Computed properties of ScTaB2 (Pmn21)

The starting structure is that of TiB (Pnma), with Ti replaced by equal parts of Sc and Ta in one ordered arrangement.

Structure relaxed by PBEsol in the program GPAW. Relaxed separately: the machine-learned potential PET-OMAD-S.

Computing times, on virtual CPUs of a shared server
Method | k-points | One run
PBEsol (GPAW) | 13×6×9 | 3.9 min on 4 CPUs
PET-OMAD-S | n/a | under 1 s on 1 CPU
One run is the wall time to compute the 8-atom cell from scratch, at fixed geometry with those k-points, plus any analysis of its bands, orbitals and charges, which differs between methods.

The density of states is a broadened average over interpolated bands, and can be 20% or more from the value at the Fermi level itself.

The crystal is orthorhombic (Pmn21). Its primitive cell in JSON:
{"lattice_angstrom": [[3.1335, 0.0, 0.0], [0.0, 6.4235, 0.0], [0.0, 0.0, 4.7015]], "species": ["B", "B", "B", "B", "Sc", "Sc", "Ta", "Ta"], "fractional": [[0.0, 0.2327, 0.9025], [0.5, 0.2899, 0.0977], [0.5, 0.7673, 0.4025], [0.0, 0.7101, 0.5977], [0.0, 0.0729, 0.3801], [0.5, 0.9271, 0.8801], [0.5, 0.4315, 0.6197], [0.0, 0.5685, 0.1197]]}

Method | Formation energy (eV/atom) | Volume per atom (Å³) | Bulk modulus (GPa) | Density of states at E_F (states/eV per atom)
PBEsol | −0.681 | 11.83 | n/a | 0.51
PET-OMAD-S | −0.710 | 11.80 | 182 | n/a

It has no band gap in PBEsol, and the states at the Fermi level are mainly Ta d and Sc d.

At 0 K, PET-OMAD-S finds no imaginary vibration in a supercell of 32 atoms.